Relaxed structures: YNi2Zn3

One point defect at a time was put into YNi2Zn3: Y-on-Ni antisite; Y vacancy; Zn-on-Y antisite. The perfect cell has 36 atoms. Its lattice was held, and the atoms relaxed.

YNi2Zn3 (P6/mmm), relaxed in PBEsol:
{"group": "P6/mmm", "cell": {"a": 5.052, "c": 4.011}, "sites": [["Ni", "2c", "1/3", "2/3", 0], ["Y", "1a", 0, 0, 0], ["Zn", "3g", 0, 0.5, 0.5]]}

YNi2Zn3 (P6/mmm), relaxed in r2SCAN+rVV10:
{"group": "P6/mmm", "cell": {"a": 5.066, "c": 4.011}, "sites": [["Ni", "2c", "1/3", "2/3", 0], ["Y", "1a", 0, 0, 0], ["Zn", "3g", 0, 0.5, 0.5]]}

A neutral Y-on-Ni antisite in YNi2Zn3 (P6/mmm), 36-atom cell, relaxed in r2SCAN:
{"group": "P-62m", "cell": {"a": 8.813, "c": 8.047}, "sites": [["Ni", "1b", 0, 0, 0.5], ["Ni", "2c", "1/3", "2/3", 0], ["Ni", "2d", "1/3", "2/3", 0.5], ["Ni", "3f", 0, 0.6798, 0], ["Ni", "3g", 0, 0.6422, 0.5], ["Y", "1a", 0, 0, 0], ["Y", "3f", 0, 0.3541, 0], ["Y", "3g", 0, 0.3325, 0.5], ["Zn", "6i", 0, 0.8223, 0.2769], ["Zn", "12l", 0.1677, 0.6663, 0.2473]]}

A neutral Y-on-Ni antisite in YNi2Zn3 (P6/mmm), 36-atom cell, relaxed in PBEsol:
{"group": "P-62m", "cell": {"a": 8.75, "c": 8.021}, "sites": [["Ni", "1b", 0, 0, 0.5], ["Ni", "2c", "1/3", "2/3", 0], ["Ni", "2d", "1/3", "2/3", 0.5], ["Ni", "3f", 0, 0.3202, 0], ["Ni", "3g", 0, 0.3574, 0.5], ["Y", "1a", 0, 0, 0], ["Y", "3f", 0, 0.6461, 0], ["Y", "3g", 0, 0.6675, 0.5], ["Zn", "6i", 0, 0.177, 0.2762], ["Zn", "12l", 0.1677, 0.5013, 0.2473]]}

A neutral Y-on-Ni antisite in YNi2Zn3 (P6/mmm), 36-atom cell, relaxed in r2SCAN+rVV10:
{"group": "P-62m", "cell": {"a": 8.775, "c": 8.022}, "sites": [["Ni", "1b", 0, 0, 0.5], ["Ni", "2c", "1/3", "2/3", 0], ["Ni", "2d", "1/3", "2/3", 0.5], ["Ni", "3f", 0, 0.6794, 0], ["Ni", "3g", 0, 0.6424, 0.5], ["Y", "1a", 0, 0, 0], ["Y", "3f", 0, 0.3536, 0], ["Y", "3g", 0, 0.3324, 0.5], ["Zn", "6i", 0, 0.8224, 0.2766], ["Zn", "12l", 0.1677, 0.6663, 0.2473]]}

A neutral Y vacancy in YNi2Zn3 (P6/mmm), 36-atom cell, relaxed in r2SCAN:
{"group": "P6/mmm", "cell": {"a": 8.813, "c": 8.047}, "sites": [["Ni", "6j", 0, 0.3394, 0], ["Ni", "6k", 0, 0.3291, 0.5], ["Y", "1b", 0, 0, 0.5], ["Y", "2c", "1/3", "2/3", 0], ["Y", "2d", "1/3", "2/3", 0.5], ["Zn", "6i", 0, 0.5, 0.2534], ["Zn", "12o", 0.1668, 0.3337, 0.2458]]}

A neutral Y vacancy in YNi2Zn3 (P6/mmm), 36-atom cell, relaxed in PBEsol:
{"group": "P6/mmm", "cell": {"a": 8.75, "c": 8.021}, "sites": [["Ni", "6j", 0, 0.341, 0], ["Ni", "6k", 0, 0.3287, 0.5], ["Y", "1b", 0, 0, 0.5], ["Y", "2c", "1/3", "2/3", 0], ["Y", "2d", "1/3", "2/3", 0.5], ["Zn", "6i", 0, 0.5, 0.2543], ["Zn", "12o", 0.1665, 0.333, 0.2455]]}

A neutral Y vacancy in YNi2Zn3 (P6/mmm), 36-atom cell, relaxed in r2SCAN+rVV10:
{"group": "P6/mmm", "cell": {"a": 8.775, "c": 8.022}, "sites": [["Ni", "6j", 0, 0.338, 0], ["Ni", "6k", 0, 0.3295, 0.5], ["Y", "1b", 0, 0, 0.5], ["Y", "2c", "1/3", "2/3", 0], ["Y", "2d", "1/3", "2/3", 0.5], ["Zn", "6i", 0, 0.5, 0.2528], ["Zn", "12o", 0.1667, 0.3335, 0.2462]]}

A neutral Zn-on-Y antisite in YNi2Zn3 (P6/mmm), 36-atom cell, relaxed in r2SCAN:
{"group": "P6/mmm", "cell": {"a": 8.813, "c": 8.047}, "sites": [["Ni", "6j", 0, 0.306, 0], ["Ni", "6k", 0, 0.335, 0.5], ["Y", "1b", 0, 0, 0.5], ["Y", "2c", "1/3", "2/3", 0], ["Y", "2d", "1/3", "2/3", 0.5], ["Zn", "1a", 0, 0, 0], ["Zn", "6i", 0, 0.5, 0.2384], ["Zn", "12o", 0.1689, 0.3378, 0.2545]]}

A neutral Zn-on-Y antisite in YNi2Zn3 (P6/mmm), 36-atom cell, relaxed in PBEsol:
{"group": "P6/mmm", "cell": {"a": 8.75, "c": 8.021}, "sites": [["Ni", "6j", 0, 0.3085, 0], ["Ni", "6k", 0, 0.3364, 0.5], ["Y", "1b", 0, 0, 0.5], ["Y", "2c", "1/3", "2/3", 0], ["Y", "2d", "1/3", "2/3", 0.5], ["Zn", "1a", 0, 0, 0], ["Zn", "6i", 0, 0.5, 0.2385], ["Zn", "12o", 0.1683, 0.3366, 0.2545]]}

A neutral Zn-on-Y antisite in YNi2Zn3 (P6/mmm), 36-atom cell, relaxed in r2SCAN+rVV10:
{"group": "P6/mmm", "cell": {"a": 8.775, "c": 8.022}, "sites": [["Ni", "6j", 0, 0.3067, 0], ["Ni", "6k", 0, 0.3354, 0.5], ["Y", "1b", 0, 0, 0.5], ["Y", "2c", "1/3", "2/3", 0], ["Y", "2d", "1/3", "2/3", 0.5], ["Zn", "1a", 0, 0, 0], ["Zn", "6i", 0, 0.5, 0.2385], ["Zn", "12o", 0.1687, 0.3373, 0.2544]]}
